Relaxed structures from a DFT study of vanadium (V, which isn't a vacancy) on B's site in BN (P63/mmc)

They can include metastable forms and reference structures, such as a clean host or a free molecule. Learned potentials proposed many of the starting structures, and made any amorphous part.

A periodic cell (B47N48V, charge -1, atomic moments summing to 2.5 μB), relaxed in r2SCAN+rVV10:
96
Lattice="3.7508 -6.4965 6.5286 -7.5016 0 6.5286 -5.001 -8.662 0" pbc="T T T"
B -1.272 -0.721 1.364
B -2.509 -2.892 1.522
N -3.75 -3.599 1.586
N -1.252 -3.611 1.583
B -0.004 -2.875 1.578
N 0.001 -1.435 1.553
B -3.716 -9.383 1.69
B -1.267 -5.058 1.674
B -2.496 -7.244 1.829
N -2.506 -5.777 1.812
B -3.776 -5.038 1.824
N -3.645 -8.025 2.026
N -5.024 -5.638 2.051
V -5.316 -7.402 2.79
N 0.005 -7.217 4.848
N 1.252 -5.053 4.838
B -3.746 -12.274 4.879
N -4.996 -11.551 4.903
N -2.499 -11.55 4.889
B -7.498 -10.105 4.89
B -4.994 -10.112 4.949
B -2.498 -10.107 4.922
N -8.748 -9.381 4.867
N -6.244 -9.391 4.932
N -1.248 -9.383 4.889
B -8.754 -7.936 4.895
B -6.248 -7.938 4.929
B -1.244 -7.938 4.898
N -7.506 -7.208 4.937
B -2.493 -5.77 4.947
B 0.004 -5.773 4.859
N -1.245 -5.05 4.893
B -6.251 -3.606 4.918
B -3.746 -3.605 4.916
B -1.246 -3.609 4.892
N -4.998 -2.885 4.892
N -2.496 -2.885 4.889
B -5 -1.441 4.869
N -3.746 -9.387 4.983
B -3.729 -7.94 5.002
N -2.486 -7.213 4.972
B -7.505 -5.766 4.96
B -4.99 -5.755 5.011
N -6.252 -5.045 4.995
N -3.739 -5.043 4.986
N -4.981 -7.206 5.057
N -2.579 -14.479 7.772
B -3.763 -13.731 7.912
N 1.234 -7.961 7.934
B -0.005 -7.218 7.972
N -0.031 -5.773 7.959
N -6.247 -12.27 8.096
N -3.743 -12.274 8.111
B -4.986 -11.554 8.114
B -7.493 -11.549 8.112
N -9.977 -10.129 8.084
N -7.488 -10.108 8.121
N -4.996 -10.103 8.134
N -2.512 -10.073 8.092
B -8.74 -9.385 8.125
B -6.242 -9.383 8.132
B -3.752 -9.368 8.106
B -1.25 -9.377 8.091
N -6.241 -7.937 8.135
N -3.754 -7.925 8.122
N -1.256 -7.933 8.054
B -5 -7.208 8.14
B -2.5 -7.213 8.097
N -5.008 -5.766 8.149
N -2.509 -5.772 8.112
B -3.754 -5.053 8.132
B -1.26 -5.052 8.062
N -6.25 -3.604 8.138
N -3.741 -3.615 8.116
B -4.99 -2.894 8.104
B -2.484 -11.517 8.241
N -8.727 -7.943 8.158
B -7.494 -7.218 8.15
N -7.503 -5.773 8.171
B -6.26 -5.044 8.154
N -4.998 -7.218 11.349
B -7.503 -14.436 11.396
N -8.749 -13.715 11.372
N -6.252 -13.712 11.413
B -8.752 -12.275 11.407
B -6.254 -12.27 11.425
N -7.502 -11.55 11.408
N -5.003 -11.545 11.443
B -7.502 -10.107 11.402
B -5.003 -10.103 11.409
N -6.252 -9.383 11.377
N -3.751 -9.383 11.402
B -6.248 -7.939 11.365
B -3.75 -7.939 11.377
N -2.499 -7.218 11.382
B -4.997 -5.773 11.383

A periodic cell (B47N48V, charge +1, atomic moments summing to 0.9 μB), relaxed in r2SCAN+rVV10:
96
Lattice="3.7508 -6.4965 6.5286 -7.5016 0 6.5286 -5.001 -8.662 0" pbc="T T T"
N -6.348 -7.999 1.521
B -3.719 -9.436 1.636
N -3.648 -8.009 1.555
N -2.499 -5.773 1.645
B -3.728 -5.013 1.62
N 0.002 -1.45 1.624
B -1.273 -0.761 1.635
B -2.454 -7.22 1.657
B -1.242 -5.053 1.665
N -3.746 -3.59 1.711
N -1.247 -3.612 1.677
B -2.495 -2.89 1.714
B 0.004 -2.899 1.653
N -2.515 -1.459 1.72
B -3.76 -12.265 4.847
N -2.503 -11.546 4.826
N 1.248 -5.051 4.847
N -5.002 -11.549 4.878
B -7.499 -10.108 4.905
B -5.002 -10.103 4.884
B -2.504 -10.094 4.852
N -8.751 -9.385 4.898
N -6.251 -9.385 4.894
N -3.751 -9.382 4.871
N -1.25 -9.383 4.865
B -8.741 -7.945 4.878
B -6.247 -7.941 4.889
B -3.753 -7.937 4.884
B -1.253 -7.938 4.881
N -7.499 -7.219 4.88
N -5.001 -7.218 4.893
N -2.5 -7.219 4.888
N 0 -7.218 4.877
B -7.498 -5.777 4.877
B -5.001 -5.777 4.892
B -2.503 -5.776 4.897
B -0.01 -5.777 4.873
N -6.251 -5.053 4.884
N -3.751 -5.054 4.899
N -1.251 -5.054 4.893
B -6.249 -3.612 4.885
B -3.749 -3.613 4.906
B -1.253 -3.61 4.897
N -5 -2.889 4.897
N -2.5 -2.889 4.911
B -4.992 -1.452 4.886
V -1.241 -13.728 7.132
N -1.254 -12.141 7.956
B -2.53 -11.499 8.132
B -3.793 -13.712 8.171
N -6.251 -12.271 8.184
N -3.753 -12.265 8.157
B -7.498 -11.552 8.178
B -5.007 -11.543 8.176
N -9.977 -10.137 8.213
N -7.493 -10.111 8.181
N -5.002 -10.103 8.178
N -2.516 -10.073 8.21
B -8.736 -9.394 8.201
B -6.248 -9.383 8.176
B -3.765 -9.363 8.193
B -1.253 -9.371 8.219
N -8.724 -7.948 8.217
N -6.243 -7.941 8.179
N -3.755 -7.928 8.187
N -1.255 -7.936 8.219
B -7.484 -7.22 8.194
B -5.002 -7.213 8.174
B -2.504 -7.216 8.194
B -0.008 -7.22 8.23
N -7.499 -5.778 8.187
N -5.006 -5.773 8.178
N -2.51 -5.776 8.194
N -0.026 -5.775 8.227
B -6.253 -5.054 8.176
B -3.755 -5.059 8.172
B -1.267 -5.05 8.199
N -6.248 -3.614 8.18
N -3.742 -3.621 8.186
B -4.989 -2.91 8.19
B -7.47 -14.454 11.371
N -6.248 -13.714 11.384
B -6.243 -12.266 11.372
B -8.753 -12.232 11.352
N -7.499 -11.546 11.353
N -5 -11.549 11.392
B -7.501 -10.095 11.377
B -5 -10.106 11.394
N -6.25 -9.383 11.39
N -3.75 -9.384 11.4
B -6.258 -7.944 11.39
B -3.751 -7.95 11.384
N -5 -7.219 11.375
N -2.499 -7.22 11.391
B -5.032 -5.79 11.368
N -8.751 -13.712 11.507

A periodic cell (B47N48V, charge -2, atomic moments summing to 1.9 μB), relaxed in r2SCAN+rVV10:
96
Lattice="3.7508 -6.4965 6.5286 -7.5016 0 6.5286 -5.001 -8.662 0" pbc="T T T"
B -3.787 -5.02 1.282
N -2.53 -5.778 1.496
N -3.758 -3.595 1.539
B -2.477 -7.25 1.555
B -1.276 -5.06 1.599
N -1.262 -3.616 1.628
B -2.516 -2.888 1.608
N -2.521 -1.458 1.619
B -3.732 -9.382 1.671
N -3.647 -7.988 1.692
B -0.009 -2.884 1.663
N -0.004 -1.448 1.706
B -1.274 -0.715 1.703
N -6.367 -7.984 1.776
V -4.984 -6.838 2.458
B -4.987 -5.729 4.417
N -4.995 -7.23 4.699
B -6.248 -7.938 4.817
B -3.745 -7.945 4.812
B -7.493 -5.753 4.848
N -6.265 -5.033 4.773
N -3.721 -5.03 4.804
B -6.253 -3.609 4.828
B -3.738 -3.607 4.847
N -4.995 -2.878 4.82
N -4.995 -11.541 4.916
B -7.499 -10.097 4.898
B -4.995 -10.101 4.893
N -8.748 -9.373 4.893
N -6.248 -9.38 4.896
N -3.745 -9.384 4.888
B -8.752 -7.924 4.915
B -1.248 -7.94 4.906
N -7.498 -7.209 4.857
N -2.495 -7.211 4.852
N 0.004 -7.212 4.917
B -2.498 -5.755 4.867
N -1.237 -5.043 4.929
B -1.24 -3.599 4.915
N -2.489 -2.874 4.906
B -4.999 -1.438 4.876
B -3.732 -12.258 5.007
B -2.497 -10.122 4.98
N -1.246 -9.381 4.966
B 0.014 -5.765 4.953
N 1.258 -5.047 5.017
N -2.509 -11.541 5.105
B -1.246 -12.267 5.585
N -1.259 -12.121 7.256
B -2.479 -11.516 7.814
N -3.733 -12.272 8.034
B -3.781 -13.741 8.123
B -4.984 -11.559 8.134
N -9.986 -10.134 8.141
N -2.511 -10.084 8.07
B -8.744 -9.395 8.135
B -3.752 -9.379 8.149
B -1.258 -9.377 8.085
N -8.711 -7.952 8.093
N -1.266 -7.938 8.146
B -7.487 -7.225 8.134
B -0.015 -7.223 8.138
N -0.045 -5.782 8.109
B -1.272 -5.059 8.149
N -6.248 -12.277 8.175
B -7.496 -11.558 8.184
N -7.493 -10.116 8.165
N -4.997 -10.111 8.15
B -6.245 -9.392 8.161
N -6.239 -7.946 8.159
N -3.756 -7.935 8.181
B -5.001 -7.216 8.178
B -2.508 -7.217 8.169
N -7.513 -5.779 8.164
N -5.014 -5.776 8.187
N -2.521 -5.777 8.175
B -6.265 -5.053 8.177
B -3.763 -5.057 8.184
N -6.256 -3.613 8.184
N -3.747 -3.62 8.18
B -4.995 -2.9 8.173
N -4.999 -11.536 11.428
B -5 -10.097 11.42
N -6.249 -9.375 11.418
N -3.75 -9.373 11.414
B -6.245 -7.933 11.437
B -3.747 -7.932 11.446
N -2.496 -7.215 11.444
N -6.249 -13.707 11.525
B -6.258 -12.255 11.526
B -7.496 -10.118 11.51
N -4.997 -7.213 11.457
B -7.513 -14.427 11.569
N -7.484 -11.538 11.634
B -4.977 -5.764 11.578
N -8.746 -13.728 11.693

A periodic cell (B99N100V, charge +2), relaxed in r2SCAN+rVV10:
200
Lattice="12.5026 0 0 6.2513 10.8276 0 0 0 13.0573" pbc="T T T"
V 12.501 1.441 0.706
N 1.347 0.667 1.5
N 11.153 0.666 1.499
N 12.502 2.999 1.493
B 2.568 1.457 1.641
B 9.933 1.457 1.642
N 9.994 2.892 1.648
B 11.207 3.662 1.638
B 13.797 3.662 1.64
N 6.251 5.053 1.649
B 7.524 10.041 1.643
B 17.48 10.041 1.646
N 3.775 0.719 1.679
N 6.251 0.721 1.668
N 8.727 0.72 1.683
B 5.019 1.45 1.676
B 7.482 1.45 1.677
N 2.508 2.892 1.65
N 5.005 2.89 1.663
N 7.497 2.89 1.662
B 3.77 3.621 1.671
B 6.25 3.615 1.659
B 8.732 3.621 1.668
N 3.754 5.056 1.665
N 8.747 5.056 1.661
N 11.242 5.075 1.677
N 13.762 5.075 1.681
B 5.006 5.772 1.661
B 7.496 5.772 1.659
B 9.987 5.788 1.675
B 12.501 5.791 1.678
B 15.017 5.787 1.679
N 5.001 7.214 1.666
N 7.501 7.214 1.664
N 10.002 7.219 1.669
N 12.502 7.221 1.665
N 15.002 7.219 1.672
B 6.251 7.918 1.672
B 8.755 7.921 1.677
B 11.251 7.94 1.668
B 13.752 7.94 1.67
B 16.249 7.921 1.681
N 6.251 9.377 1.654
N 8.766 9.365 1.679
N 11.255 9.382 1.663
N 13.749 9.382 1.666
N 16.238 9.365 1.687
B 10.016 10.097 1.677
B 12.502 10.106 1.668
B 14.987 10.098 1.683
B 1.251 0.723 4.891
B 3.753 0.722 4.905
B 6.252 0.722 4.914
B 8.751 0.722 4.904
B 11.254 0.723 4.891
N 2.501 1.444 4.883
N 5.002 1.444 4.906
N 7.502 1.444 4.905
N 10.003 1.444 4.882
N 12.503 1.444 4.882
B 2.502 2.888 4.899
B 5.002 2.888 4.913
B 7.502 2.888 4.912
B 10.002 2.888 4.897
B 12.504 2.887 4.891
N 3.751 3.609 4.902
N 6.252 3.609 4.91
N 8.753 3.609 4.901
N 11.253 3.609 4.882
N 13.753 3.609 4.883
B 3.752 5.054 4.913
B 6.252 5.053 4.916
B 8.752 5.054 4.912
B 11.253 5.054 4.904
B 13.754 5.054 4.905
N 5.002 5.775 4.91
N 7.502 5.775 4.909
N 10.003 5.775 4.904
N 12.503 5.775 4.9
N 15.004 5.775 4.906
B 5.002 7.218 4.913
B 7.503 7.218 4.912
B 10.003 7.219 4.913
B 12.503 7.219 4.913
B 15.004 7.219 4.915
N 6.252 7.941 4.901
N 8.753 7.941 4.905
N 11.253 7.941 4.907
N 13.754 7.941 4.908
N 16.254 7.941 4.906
B 6.252 9.383 4.898
B 8.754 9.383 4.904
B 11.254 9.384 4.913
B 13.753 9.384 4.913
B 16.253 9.383 4.905
N 7.502 10.106 4.882
N 10.003 10.106 4.9
N 12.503 10.106 4.908
N 15.004 10.106 4.901
N 17.504 10.106 4.883
N 1.25 0.722 8.179
N 3.751 0.722 8.166
N 6.251 0.722 8.163
N 8.752 0.722 8.166
N 11.253 0.722 8.179
B 2.502 1.444 8.165
B 5.002 1.444 8.161
B 7.501 1.444 8.161
B 10 1.444 8.165
B 12.503 1.444 8.167
N 2.501 2.888 8.168
N 5.001 2.888 8.164
N 7.502 2.888 8.164
N 10.002 2.888 8.168
N 12.503 2.887 8.179
B 3.752 3.61 8.161
B 6.251 3.61 8.162
B 8.751 3.61 8.161
B 11.251 3.611 8.165
B 13.754 3.611 8.165
N 3.751 5.053 8.164
N 6.251 5.053 8.165
N 8.752 5.053 8.163
N 11.252 5.053 8.165
N 13.753 5.053 8.165
B 5.002 5.775 8.161
B 7.501 5.775 8.161
B 10.001 5.775 8.16
B 12.503 5.776 8.161
B 15.004 5.775 8.16
N 5.001 7.218 8.164
N 7.502 7.218 8.164
N 10.002 7.218 8.162
N 12.503 7.218 8.164
N 15.003 7.218 8.163
B 6.251 7.939 8.161
B 8.752 7.939 8.16
B 11.252 7.94 8.161
B 13.753 7.94 8.161
B 16.253 7.939 8.161
N 6.252 9.384 8.168
N 8.752 9.384 8.166
N 11.252 9.384 8.164
N 13.753 9.384 8.164
N 16.254 9.384 8.166
B 7.502 10.104 8.165
B 10.003 10.105 8.162
B 12.503 10.106 8.161
B 15.002 10.105 8.162
B 17.503 10.104 8.165
B 1.286 0.701 11.437
B 3.762 0.717 11.403
B 6.251 0.72 11.419
B 8.739 0.717 11.403
B 11.215 0.701 11.437
N 2.501 1.444 11.41
N 5.001 1.443 11.42
N 7.5 1.443 11.421
N 10 1.444 11.411
B 2.51 2.894 11.399
B 5.004 2.887 11.415
B 7.498 2.887 11.416
B 9.992 2.894 11.402
B 12.502 2.93 11.436
N 3.75 3.61 11.417
N 6.251 3.609 11.429
N 8.752 3.61 11.419
N 11.251 3.611 11.411
N 13.753 3.611 11.409
B 3.751 5.056 11.415
B 6.251 5.053 11.424
B 8.751 5.056 11.416
B 11.25 5.067 11.402
B 13.754 5.067 11.401
N 5 5.776 11.429
N 7.502 5.776 11.429
N 10.002 5.776 11.42
N 12.502 5.777 11.418
N 15.002 5.776 11.42
B 4.998 7.217 11.417
B 7.503 7.217 11.417
B 10.004 7.22 11.418
B 12.502 7.223 11.422
B 15 7.22 11.419
N 6.251 7.941 11.42
N 8.752 7.941 11.421
N 11.252 7.941 11.432
N 13.752 7.941 11.432
N 16.252 7.941 11.421
B 6.251 9.373 11.402
B 8.762 9.377 11.404
B 11.256 9.382 11.423
B 13.749 9.382 11.423
B 16.242 9.377 11.403
N 7.502 10.105 11.413
N 10.003 10.106 11.42
N 12.502 10.106 11.432
N 15.001 10.106 11.42
N 17.502 10.105 11.411
N 12.502 1.444 11.663

A periodic cell (B99N100V, atomic moments summing to 1.8 μB), relaxed in r2SCAN+rVV10:
200
Lattice="12.5026 0 0 6.2513 10.8276 0 0 0 13.0573" pbc="T T T"
N 16.231 9.361 1.548
N 3.778 0.718 1.566
N 6.248 0.721 1.582
N 8.719 0.718 1.555
B 5.009 1.445 1.583
B 7.487 1.446 1.579
N 5.001 2.89 1.614
N 7.495 2.89 1.614
B 3.748 3.61 1.625
B 6.248 3.612 1.62
B 8.748 3.611 1.629
N 3.751 5.055 1.608
N 6.248 5.054 1.634
N 8.745 5.055 1.615
N 11.238 5.082 1.56
N 13.76 5.082 1.555
B 4.999 5.774 1.615
B 7.497 5.775 1.62
B 9.992 5.785 1.581
B 12.499 5.786 1.562
B 15.006 5.784 1.573
N 4.998 7.216 1.606
N 7.499 7.216 1.612
N 10.001 7.22 1.581
N 12.499 7.226 1.576
N 14.998 7.22 1.572
B 6.248 7.94 1.623
B 8.754 7.931 1.581
B 11.25 7.941 1.578
B 13.748 7.941 1.572
B 16.246 7.93 1.57
N 8.768 9.361 1.564
N 11.255 9.381 1.583
N 13.744 9.381 1.574
B 10.009 10.101 1.569
B 12.5 10.105 1.578
B 14.99 10.101 1.557
B 2.53 1.432 1.666
B 9.966 1.432 1.659
N 2.501 2.89 1.671
N 9.995 2.891 1.674
B 11.244 3.644 1.667
B 13.755 3.644 1.665
N 6.248 9.38 1.667
B 7.526 10.084 1.664
B 17.473 10.084 1.655
N 1.358 0.658 1.815
N 11.138 0.658 1.805
N 12.499 3.017 1.823
V 12.496 1.438 2.804
B 3.759 0.72 4.945
B 6.252 0.721 4.902
B 8.745 0.72 4.945
N 5.003 1.444 4.916
N 7.502 1.444 4.916
B 5.004 2.888 4.918
B 7.501 2.888 4.92
N 3.753 3.61 4.939
N 6.252 3.609 4.909
N 8.752 3.61 4.941
B 3.752 5.055 4.917
B 6.252 5.053 4.907
B 8.752 5.055 4.92
B 11.252 5.061 4.945
B 13.755 5.061 4.943
N 5.002 5.775 4.908
N 7.503 5.775 4.909
N 10.003 5.776 4.917
N 12.504 5.776 4.922
N 15.004 5.776 4.914
B 5.001 7.217 4.918
B 7.504 7.217 4.919
B 10.004 7.219 4.902
B 12.504 7.221 4.894
B 15.003 7.219 4.9
N 6.252 7.939 4.94
N 8.753 7.94 4.917
N 11.253 7.941 4.892
N 13.754 7.941 4.89
N 16.254 7.94 4.914
B 8.758 9.379 4.945
B 11.255 9.383 4.896
B 13.752 9.383 4.895
B 16.249 9.379 4.944
N 10.004 10.106 4.924
N 12.504 10.106 4.892
N 15.003 10.106 4.923
B 1.275 0.708 5.028
B 11.229 0.708 5.029
N 2.506 1.445 5.003
N 9.998 1.445 5.005
N 12.503 1.444 4.993
B 2.509 2.892 4.986
B 9.996 2.892 4.988
B 12.504 2.915 5.028
N 11.25 3.613 5.005
N 13.757 3.613 5.003
B 6.252 9.376 4.987
N 7.504 10.101 5.004
N 17.503 10.101 5.004
N 1.25 0.722 8.194
N 3.751 0.722 8.184
N 6.252 0.722 8.172
N 8.752 0.722 8.183
N 11.253 0.722 8.194
B 2.502 1.444 8.195
B 5.002 1.444 8.18
B 7.501 1.444 8.18
B 10.001 1.444 8.195
B 12.503 1.444 8.206
N 2.501 2.888 8.191
N 5.001 2.888 8.178
N 7.502 2.888 8.178
N 10.002 2.888 8.192
N 12.503 2.887 8.194
B 3.752 3.61 8.184
B 6.252 3.609 8.177
B 8.751 3.61 8.185
B 11.252 3.61 8.195
B 13.754 3.61 8.194
N 3.751 5.053 8.176
N 6.252 5.053 8.173
N 8.752 5.053 8.178
N 11.253 5.053 8.183
N 13.753 5.053 8.182
B 5.002 5.775 8.176
B 7.502 5.775 8.177
B 10.002 5.775 8.18
B 12.503 5.775 8.18
B 15.004 5.775 8.178
N 5.001 7.218 8.175
N 7.502 7.218 8.177
N 10.002 7.218 8.172
N 12.503 7.218 8.168
N 15.003 7.218 8.17
B 6.252 7.939 8.184
B 8.752 7.94 8.18
B 11.253 7.94 8.171
B 13.753 7.94 8.17
B 16.254 7.94 8.178
N 6.252 9.384 8.191
N 8.752 9.384 8.183
N 11.253 9.384 8.168
N 13.753 9.384 8.168
N 16.254 9.384 8.181
B 7.502 10.105 8.195
B 10.003 10.105 8.181
B 12.503 10.106 8.171
B 15.003 10.105 8.18
B 17.504 10.105 8.194
B 3.75 0.722 11.434
B 6.252 0.722 11.42
B 8.753 0.722 11.432
N 2.501 1.444 11.446
N 5.001 1.444 11.424
N 7.502 1.444 11.422
N 10.003 1.444 11.444
B 2.5 2.887 11.446
B 5.001 2.887 11.43
B 7.502 2.887 11.43
B 10.003 2.887 11.446
N 3.751 3.609 11.433
N 6.252 3.609 11.428
N 8.752 3.609 11.434
N 11.253 3.609 11.445
N 13.753 3.609 11.445
B 3.751 5.053 11.428
B 6.252 5.053 11.429
B 8.752 5.053 11.431
B 11.253 5.052 11.433
B 13.753 5.052 11.431
N 5.002 5.774 11.425
N 7.502 5.774 11.428
N 10.002 5.774 11.423
N 12.503 5.774 11.42
N 15.004 5.774 11.419
B 5.002 7.218 11.427
B 7.502 7.218 11.43
B 10.002 7.218 11.42
B 12.503 7.218 11.413
B 15.004 7.218 11.416
N 6.252 7.94 11.432
N 8.752 7.94 11.423
N 11.252 7.94 11.411
N 13.753 7.94 11.408
N 16.254 7.94 11.418
B 6.252 9.385 11.444
B 8.751 9.384 11.433
B 11.252 9.384 11.415
B 13.754 9.384 11.412
B 16.255 9.384 11.43
N 7.502 10.106 11.445
N 10.002 10.106 11.422
N 12.503 10.106 11.411
N 15.004 10.106 11.418
N 17.504 10.106 11.443
B 1.249 0.723 11.457
B 11.255 0.723 11.456
N 12.503 1.444 11.451
B 12.503 2.885 11.457

A periodic cell (B99N100V, charge -2, atomic moments summing to 1.8 μB), relaxed in r2SCAN+rVV10:
200
Lattice="12.5026 0 0 6.2513 10.8276 0 0 0 13.0573" pbc="T T T"
N 1.322 0.679 1.176
B 2.505 1.42 1.382
B 7.523 10.112 1.382
N 3.777 0.718 1.467
N 13.759 5.084 1.532
B 15.002 5.782 1.544
N 14.998 7.22 1.535
B 16.246 7.935 1.546
N 8.767 9.361 1.466
N 16.229 9.361 1.536
B 10.004 10.103 1.498
N 6.251 0.72 1.593
N 8.73 0.718 1.623
B 5.005 1.44 1.561
B 7.499 1.44 1.625
N 2.492 2.883 1.559
N 5.001 2.887 1.585
B 3.737 3.6 1.584
B 6.252 3.606 1.631
N 3.75 5.052 1.591
N 6.251 5.052 1.636
N 11.243 5.073 1.62
B 4.999 5.775 1.613
B 7.503 5.774 1.629
B 10.002 5.777 1.621
B 12.498 5.782 1.576
N 5 7.217 1.592
N 7.501 7.216 1.583
N 10.002 7.218 1.588
N 12.498 7.227 1.565
B 8.755 7.936 1.558
B 11.249 7.942 1.577
B 13.748 7.942 1.555
B 6.251 7.955 1.584
N 6.25 9.391 1.56
N 11.254 9.382 1.565
N 13.743 9.381 1.566
B 12.498 10.105 1.58
B 14.993 10.104 1.579
N 7.502 2.887 1.659
B 8.768 3.598 1.716
B 13.735 3.64 1.702
N 8.751 5.05 1.656
B 17.467 10.104 1.703
B 9.998 1.413 1.849
N 10.006 2.884 1.841
B 11.275 3.627 1.849
N 11.137 0.627 2.053
N 12.525 3.036 2.056
V 12.839 1.25 2.755
B 1.253 0.72 4.656
B 3.747 0.734 4.941
B 6.253 0.723 4.908
B 8.755 0.723 4.947
N 5.012 1.447 4.94
N 7.503 1.444 4.925
B 5.006 2.888 4.936
B 7.504 2.887 4.928
N 6.256 3.61 4.921
B 11.252 5.05 4.949
B 13.756 5.043 4.94
B 3.755 5.051 4.928
B 6.255 5.051 4.916
B 8.753 5.051 4.93
N 5.005 5.772 4.919
N 7.503 5.77 4.923
N 10.002 5.773 4.929
N 12.504 5.774 4.925
N 15.007 5.774 4.917
B 5.005 7.216 4.928
B 7.504 7.214 4.938
B 10.002 7.216 4.912
B 12.503 7.216 4.888
B 15.007 7.216 4.894
N 8.755 7.929 4.941
N 11.254 7.939 4.89
N 13.755 7.939 4.882
N 16.256 7.937 4.917
B 8.74 9.382 4.942
B 11.246 9.388 4.883
B 13.756 9.385 4.887
B 16.264 9.386 4.94
N 10.004 10.105 4.903
N 12.505 10.105 4.888
N 15.005 10.105 4.923
B 11.25 0.729 5.005
N 9.991 1.448 5.022
N 2.526 1.456 4.975
N 12.485 1.454 5.026
B 2.513 2.877 4.994
B 10 2.889 4.993
B 12.496 2.886 5.004
N 3.762 3.614 4.968
N 8.749 3.611 4.956
N 11.243 3.617 5.022
N 13.759 3.611 5.005
N 6.253 7.928 4.97
B 6.267 9.38 4.996
N 7.503 10.078 4.977
N 17.505 10.1 5.006
B 2.499 1.442 8.144
B 7.502 10.107 8.144
N 1.251 0.721 8.158
N 3.752 0.721 8.156
N 6.252 0.721 8.163
N 8.752 0.721 8.182
N 11.253 0.721 8.183
B 5 1.442 8.157
B 7.503 1.442 8.172
B 10.005 1.442 8.182
B 12.505 1.442 8.165
N 2.501 2.888 8.168
N 5.002 2.887 8.165
N 7.503 2.887 8.178
N 10.003 2.887 8.193
N 12.504 2.887 8.183
B 3.75 3.607 8.162
B 6.252 3.608 8.168
B 8.754 3.608 8.181
B 11.255 3.608 8.182
B 13.754 3.608 8.171
N 3.751 5.053 8.166
N 6.252 5.053 8.168
N 8.753 5.053 8.178
N 11.254 5.053 8.182
N 13.754 5.053 8.174
B 5.001 5.774 8.163
B 7.503 5.775 8.167
B 10.004 5.774 8.172
B 12.504 5.774 8.169
B 15.003 5.774 8.164
N 5.002 7.218 8.166
N 7.503 7.218 8.165
N 10.004 7.218 8.164
N 12.504 7.218 8.162
N 15.004 7.218 8.162
B 6.252 7.942 8.161
B 8.753 7.942 8.157
B 11.254 7.94 8.156
B 13.754 7.94 8.159
B 16.254 7.94 8.164
N 6.252 9.383 8.167
N 8.754 9.383 8.155
N 11.254 9.383 8.154
N 13.754 9.383 8.162
N 16.253 9.383 8.174
B 10.002 10.106 8.15
B 12.503 10.105 8.156
B 15.004 10.105 8.169
B 17.505 10.106 8.17
B 1.25 0.722 11.435
B 3.75 0.723 11.388
B 6.253 0.722 11.415
N 2.503 1.444 11.381
N 5.004 1.443 11.393
N 7.503 1.443 11.437
N 12.502 1.444 11.42
B 2.501 2.884 11.412
B 5.003 2.886 11.412
B 7.505 2.886 11.449
N 3.754 3.608 11.403
N 6.254 3.608 11.426
N 13.754 3.607 11.429
B 13.755 5.049 11.431
B 3.753 5.05 11.414
B 6.254 5.051 11.428
B 8.754 5.051 11.448
N 5.004 5.773 11.412
N 7.504 5.773 11.425
N 10.004 5.773 11.436
N 12.504 5.773 11.425
N 15.006 5.773 11.408
B 5.004 7.217 11.413
B 7.503 7.217 11.41
B 10.003 7.217 11.414
B 12.504 7.216 11.414
B 15.006 7.216 11.411
N 6.253 7.938 11.401
N 8.753 7.938 11.39
N 11.253 7.939 11.401
N 13.755 7.939 11.402
N 16.256 7.939 11.408
B 6.254 9.385 11.41
B 8.751 9.384 11.385
B 11.252 9.384 11.396
B 13.756 9.383 11.415
B 16.258 9.384 11.431
N 7.502 10.102 11.379
N 10.003 10.105 11.377
N 12.504 10.105 11.402
N 15.005 10.105 11.425
N 17.506 10.105 11.428
B 8.756 0.722 11.454
B 11.258 0.723 11.454
N 10.004 1.443 11.465
B 10.006 2.885 11.477
B 12.505 2.882 11.454
N 8.754 3.608 11.461
N 11.254 3.608 11.465
B 11.255 5.049 11.453
